Relaxed structures: TeSe2

Biaxial strain was applied to TeSe2 in the (0001) plane. Positive strain is tensile. The atoms and the rest of the lattice relaxed, so that the only stress is the imposed one.

TeSe2 (R-3m), relaxed in r2SCAN+D3(BJ) (VASP):
{"group": "R-3m", "cell": {"a": 3.934, "c": 18.744}, "sites": [["Se", "6c", 0, 0, 0.2447], ["Te", "3a", 0, 0, 0]]}

TeSe2 (R-3m), relaxed in rev-vdW-DF2 (Quantum ESPRESSO):
{"group": "R-3m", "cell": {"a": 3.965, "c": 18.586}, "sites": [["Se", "6c", 0, 0, 0.2428], ["Te", "3a", 0, 0, 0]]}

TeSe2 (R-3m), relaxed in vdW-DF-C09 (SIESTA):
{"group": "R-3m", "cell": {"a": 3.977, "c": 18.17}, "sites": [["Se", "6c", 0, 0, 0.2392], ["Te", "3a", 0, 0, 0]]}

TeSe2 (R-3m), +1% biaxial strain in the (0001) plane, relaxed in r2SCAN+D3(BJ) (VASP):
{"group": "R-3m", "cell": {"a": 3.974, "c": 18.574}, "sites": [["Se", "6c", 0, 0, 0.2448], ["Te", "3a", 0, 0, 0]]}

TeSe2 (R-3m), +1% biaxial strain in the (0001) plane, relaxed in rev-vdW-DF2 (Quantum ESPRESSO):
{"group": "R-3m", "cell": {"a": 4.004, "c": 18.414}, "sites": [["Se", "6c", 0, 0, 0.2429], ["Te", "3a", 0, 0, 0]]}

TeSe2 (R-3m), +1% biaxial strain in the (0001) plane, relaxed in vdW-DF-C09 (SIESTA):
{"group": "R-3m", "cell": {"a": 4.016, "c": 17.998}, "sites": [["Se", "6c", 0, 0, 0.2394], ["Te", "3a", 0, 0, 0]]}

TeSe2 (R-3m), +2% biaxial strain in the (0001) plane, relaxed in r2SCAN+D3(BJ) (VASP):
{"group": "R-3m", "cell": {"a": 4.013, "c": 18.4}, "sites": [["Se", "6c", 0, 0, 0.245], ["Te", "3a", 0, 0, 0]]}

TeSe2 (R-3m), +2% biaxial strain in the (0001) plane, relaxed in rev-vdW-DF2 (Quantum ESPRESSO):
{"group": "R-3m", "cell": {"a": 4.044, "c": 18.229}, "sites": [["Se", "6c", 0, 0, 0.2429], ["Te", "3a", 0, 0, 0]]}

TeSe2 (R-3m), +2% biaxial strain in the (0001) plane, relaxed in vdW-DF-C09 (SIESTA):
{"group": "R-3m", "cell": {"a": 4.056, "c": 17.807}, "sites": [["Se", "6c", 0, 0, 0.2395], ["Te", "3a", 0, 0, 0]]}

TeSe2 (R-3m), +3% biaxial strain in the (0001) plane, relaxed in r2SCAN+D3(BJ) (VASP):
{"group": "R-3m", "cell": {"a": 4.052, "c": 18.21}, "sites": [["Se", "6c", 0, 0, 0.245], ["Te", "3a", 0, 0, 0]]}

TeSe2 (R-3m), +3% biaxial strain in the (0001) plane, relaxed in rev-vdW-DF2 (Quantum ESPRESSO):
{"group": "R-3m", "cell": {"a": 4.084, "c": 18.043}, "sites": [["Se", "6c", 0, 0, 0.243], ["Te", "3a", 0, 0, 0]]}

TeSe2 (R-3m), +3% biaxial strain in the (0001) plane, relaxed in vdW-DF-C09 (SIESTA):
{"group": "R-3m", "cell": {"a": 4.096, "c": 17.604}, "sites": [["Se", "6c", 0, 0, 0.2396], ["Te", "3a", 0, 0, 0]]}

TeSe2 (R-3m), +3% biaxial strain in the (0001) plane, other dimensions held, relaxed in r2SCAN+D3(BJ) (VASP):
{"group": "R-3m", "cell": {"a": 4.052, "c": 18.737}, "sites": [["Se", "6c", 0, 0, 0.2472], ["Te", "3a", 0, 0, 0]]}

TeSe2 (R-3m), +3% biaxial strain in the (0001) plane, other dimensions held, relaxed in rev-vdW-DF2 (Quantum ESPRESSO):
{"group": "R-3m", "cell": {"a": 4.084, "c": 18.586}, "sites": [["Se", "6c", 0, 0, 0.2454], ["Te", "3a", 0, 0, 0]]}

TeSe2 (R-3m), +3% biaxial strain in the (0001) plane, other dimensions held, relaxed in vdW-DF-C09 (SIESTA):
{"group": "R-3m", "cell": {"a": 4.096, "c": 18.172}, "sites": [["Se", "6c", 0, 0, 0.242], ["Te", "3a", 0, 0, 0]]}
